Computed properties of AcAg2BSe2S2 (C2)

AcAg2BSe2S2 was modelled from AcAg2BS4 (I222) by replacing 50% of the S by Se in an ordered pattern.

Method
Our DFT code relaxed the cell in r2SCAN, with our DFT code's soft PAW datasets, plane waves to 590 eV, Gaussian smearing of 0.02 eV. A copy was also relaxed with the hybrid HSE06 (our DFT code) and PBEsol (our DFT code).

Computing times, on virtual CPUs of a shared AMD EPYC server
Method | k-points | One run
r2SCAN (our DFT code) | 6×6×6 | 3.3 min on 1 CPU
r2SCAN (VASP) | 6×6×6 | not given
PBEsol (our DFT code) | 6×6×6 | 2.1 min on 1 CPU
rSCAN (VASP) | 6×6×6 | not given
HSE06 (our DFT code) | 6×6×6 | 2.8 min on 8 CPUs
DD-PBE0 (our DFT code) | 3×3×3 | 70 s on 2 CPUs
One run is the wall time to compute the 8-atom cell from scratch, at fixed geometry with those k-points, plus any analysis of its bands, orbitals and charges, which differs between methods. One run of DD-PBE0 (our DFT code) leaves out the run for its permittivity.

Spin-orbit coupling is left out of the properties listed below, though the crystal holds Ac. The formation energy's elemental references include the S8 molecule.

Structure
The crystal is monoclinic (C2). Its primitive cell in extended XYZ format, in Å:
8
Lattice="-3.4211 3.7843 -3.4442 3.4211 3.7843 3.4442 3.3145 -3.7843 -3.3388" pbc="T T T"
B 3.368 3.666 0.053
Se 1.191 1.075 -2.202
Se 2.124 4.86 -1.137
S 1.092 -1.141 -4.541
S 2.223 2.643 1.202
Ag 0 1.697 0
Ag 0 6.097 0
Ac 3.368 0.024 0.053

Properties
Property | r2SCAN | HSE06 | PBEsol
Band gap (eV) | 0.71 | 1.31 | 0.18
Formation energy (eV/atom) | −0.947 | −0.924 | −0.807
Volume per atom (Å³) | 21.61 | 21.60 | 20.68
Bulk modulus (GPa) | n/a | n/a | 70
Harmonic-mean electron mass (m_e) | 0.524 | n/a | n/a
Harmonic-mean hole mass (m_e) | 0.41 | n/a | n/a

In r2SCAN the gap is direct; the valence edge is mainly S p, Se p and Ag d. VdW-DF2 in the program VASP disagrees on the volume per atom, giving 23.93 Å³.

Stability
At 0 K, PBEsol finds no imaginary vibration at the zone centre. Its r2SCAN energy of mixing from AcAg2BS4 and AcAg2BSe4 in the I222 structure is +4 meV/atom.